Relaxed structures: TaNb2Al

In TaNb2Al, one Ta atom in 8 was replaced by Mn, Zr or Mo. All runs used one cell of 32 atoms, in which the atoms and the lattice relaxed.

TaNb2Al (P4/mmm), relaxed in r2SCAN+rVV10:
{"group": "P4/mmm", "cell": {"a": 3.386, "c": 6.039}, "sites": [["Al", "1b", 0, 0, 0.5], ["Nb", "2h", 0.5, 0.5, 0.255], ["Ta", "1a", 0, 0, 0]]}

TaNb2Al (P4/mmm), relaxed in HSE06:
{"group": "P4/mmm", "cell": {"a": 3.386, "c": 6.037}, "sites": [["Al", "1b", 0, 0, 0.5], ["Nb", "2h", 0.5, 0.5, 0.2549], ["Ta", "1a", 0, 0, 0]]}

Mn substituting for Ta in TaNb2Al (P4/mmm), 1 in 8, relaxed in r2SCAN:
{"group": "I4/mmm", "cell": {"a": 9.54, "c": 12.1}, "sites": [["Al", "4d", 0, 0.5, 0.25], ["Al", "4e", 0, 0, 0.2534], ["Al", "8f", 0.25, 0.25, 0.25], ["Mn", "2a", 0, 0, 0], ["Nb", "16n", 0, 0.2442, 0.1236], ["Nb", "16n", 0, 0.2515, 0.372], ["Ta", "2b", 0, 0, 0.5], ["Ta", "4c", 0, 0.5, 0], ["Ta", "8h", 0.2491, 0.2491, 0.5]]}

Mn substituting for Ta in TaNb2Al (P4/mmm), 1 in 8, relaxed in PBEsol:
{"group": "I4/mmm", "cell": {"a": 9.47, "c": 12.026}, "sites": [["Al", "4d", 0, 0.5, 0.25], ["Al", "4e", 0, 0, 0.2529], ["Al", "8f", 0.25, 0.25, 0.25], ["Mn", "2a", 0, 0, 0], ["Nb", "16n", 0, 0.2442, 0.1232], ["Nb", "16n", 0, 0.2514, 0.3728], ["Ta", "2b", 0, 0, 0.5], ["Ta", "4c", 0, 0.5, 0], ["Ta", "8h", 0.2494, 0.2494, 0.5]]}

Mn substituting for Ta in TaNb2Al (P4/mmm), 1 in 8, relaxed in r2SCAN+rVV10:
{"group": "I4/mmm", "cell": {"a": 9.516, "c": 12.075}, "sites": [["Al", "4d", 0, 0.5, 0.25], ["Al", "4e", 0, 0, 0.2533], ["Al", "8f", 0.25, 0.25, 0.25], ["Mn", "2a", 0, 0, 0], ["Nb", "16n", 0, 0.2441, 0.1235], ["Nb", "16n", 0, 0.2515, 0.372], ["Ta", "2b", 0, 0, 0.5], ["Ta", "4c", 0, 0.5, 0], ["Ta", "8h", 0.249, 0.249, 0.5]]}

Mn substituting for Ta in TaNb2Al (P4/mmm), 1 in 8, relaxed in HSE06:
{"group": "I4/mmm", "cell": {"a": 9.524, "c": 12.067}, "sites": [["Al", "4d", 0, 0.5, 0.25], ["Al", "4e", 0, 0, 0.2541], ["Al", "8f", 0.25, 0.25, 0.25], ["Mn", "2a", 0, 0, 0], ["Nb", "16n", 0, 0.244, 0.1232], ["Nb", "16n", 0, 0.2518, 0.3719], ["Ta", "2b", 0, 0, 0.5], ["Ta", "4c", 0, 0.5, 0], ["Ta", "8h", 0.2486, 0.2486, 0.5]]}

Zr substituting for Ta in TaNb2Al (P4/mmm), 1 in 8, relaxed in r2SCAN:
{"group": "I4/mmm", "cell": {"a": 9.636, "c": 12.091}, "sites": [["Al", "4d", 0, 0.5, 0.25], ["Al", "4e", 0, 0, 0.2513], ["Al", "8f", 0.25, 0.25, 0.25], ["Nb", "16n", 0, 0.2501, 0.3725], ["Nb", "16n", 0, 0.2527, 0.1292], ["Ta", "2b", 0, 0, 0.5], ["Ta", "4c", 0, 0.5, 0], ["Ta", "8h", 0.2499, 0.2499, 0], ["Zr", "2a", 0, 0, 0]]}

Zr substituting for Ta in TaNb2Al (P4/mmm), 1 in 8, relaxed in PBEsol:
{"group": "I4/mmm", "cell": {"a": 9.566, "c": 12.007}, "sites": [["Al", "4d", 0, 0.5, 0.25], ["Al", "4e", 0, 0, 0.2512], ["Al", "8f", 0.25, 0.25, 0.25], ["Nb", "16n", 0, 0.2501, 0.3728], ["Nb", "16n", 0, 0.2526, 0.1287], ["Ta", "2b", 0, 0, 0.5], ["Ta", "4c", 0, 0.5, 0], ["Ta", "8h", 0.25, 0.25, 0.5], ["Zr", "2a", 0, 0, 0]]}

Zr substituting for Ta in TaNb2Al (P4/mmm), 1 in 8, relaxed in r2SCAN+rVV10:
{"group": "I4/mmm", "cell": {"a": 9.613, "c": 12.064}, "sites": [["Al", "4d", 0, 0.5, 0.25], ["Al", "4e", 0, 0, 0.2513], ["Al", "8f", 0.25, 0.25, 0.25], ["Nb", "16n", 0, 0.2501, 0.3725], ["Nb", "16n", 0, 0.2527, 0.1292], ["Ta", "2b", 0, 0, 0.5], ["Ta", "4c", 0, 0.5, 0], ["Ta", "8h", 0.2499, 0.2499, 0], ["Zr", "2a", 0, 0, 0]]}

Zr substituting for Ta in TaNb2Al (P4/mmm), 1 in 8, relaxed in HSE06:
{"group": "I4/mmm", "cell": {"a": 9.616, "c": 12.058}, "sites": [["Al", "4d", 0, 0.5, 0.25], ["Al", "4e", 0, 0, 0.2511], ["Al", "8f", 0.25, 0.25, 0.25], ["Nb", "16n", 0, 0.2501, 0.3725], ["Nb", "16n", 0, 0.2527, 0.1293], ["Ta", "2b", 0, 0, 0.5], ["Ta", "4c", 0, 0.5, 0], ["Ta", "8h", 0.2497, 0.2497, 0], ["Zr", "2a", 0, 0, 0]]}

Mo substituting for Ta in TaNb2Al (P4/mmm), 1 in 8, relaxed in r2SCAN:
{"group": "I4/mmm", "cell": {"a": 9.575, "c": 12.114}, "sites": [["Al", "4d", 0, 0.5, 0.25], ["Al", "4e", 0, 0, 0.2515], ["Al", "8f", 0.25, 0.25, 0.25], ["Mo", "2a", 0, 0, 0], ["Nb", "16n", 0, 0.2471, 0.1252], ["Nb", "16n", 0, 0.2506, 0.3722], ["Ta", "2b", 0, 0, 0.5], ["Ta", "4c", 0, 0.5, 0], ["Ta", "8h", 0.2489, 0.2489, 0.5]]}

Mo substituting for Ta in TaNb2Al (P4/mmm), 1 in 8, relaxed in PBEsol:
{"group": "I4/mmm", "cell": {"a": 9.508, "c": 12.035}, "sites": [["Al", "4d", 0, 0.5, 0.25], ["Al", "4e", 0, 0, 0.2515], ["Al", "8f", 0.25, 0.25, 0.25], ["Mo", "2a", 0, 0, 0], ["Nb", "16n", 0, 0.2471, 0.1249], ["Nb", "16n", 0, 0.2507, 0.3729], ["Ta", "2b", 0, 0, 0.5], ["Ta", "4c", 0, 0.5, 0], ["Ta", "8h", 0.2492, 0.2492, 0.5]]}

Mo substituting for Ta in TaNb2Al (P4/mmm), 1 in 8, relaxed in r2SCAN+rVV10:
{"group": "I4/mmm", "cell": {"a": 9.552, "c": 12.087}, "sites": [["Al", "4d", 0, 0.5, 0.25], ["Al", "4e", 0, 0, 0.2515], ["Al", "8f", 0.25, 0.25, 0.25], ["Mo", "2a", 0, 0, 0], ["Nb", "16n", 0, 0.2471, 0.1253], ["Nb", "16n", 0, 0.2507, 0.3722], ["Ta", "2b", 0, 0, 0.5], ["Ta", "4c", 0, 0.5, 0], ["Ta", "8h", 0.2489, 0.2489, 0.5]]}

Mo substituting for Ta in TaNb2Al (P4/mmm), 1 in 8, relaxed in HSE06:
{"group": "I4/mmm", "cell": {"a": 9.551, "c": 12.09}, "sites": [["Al", "4d", 0, 0.5, 0.25], ["Al", "4e", 0, 0, 0.2516], ["Al", "8f", 0.25, 0.25, 0.25], ["Mo", "2a", 0, 0, 0], ["Nb", "16n", 0, 0.2469, 0.1248], ["Nb", "16n", 0, 0.2507, 0.3723], ["Ta", "2b", 0, 0, 0.5], ["Ta", "4c", 0, 0.5, 0], ["Ta", "8h", 0.2488, 0.2488, 0.5]]}
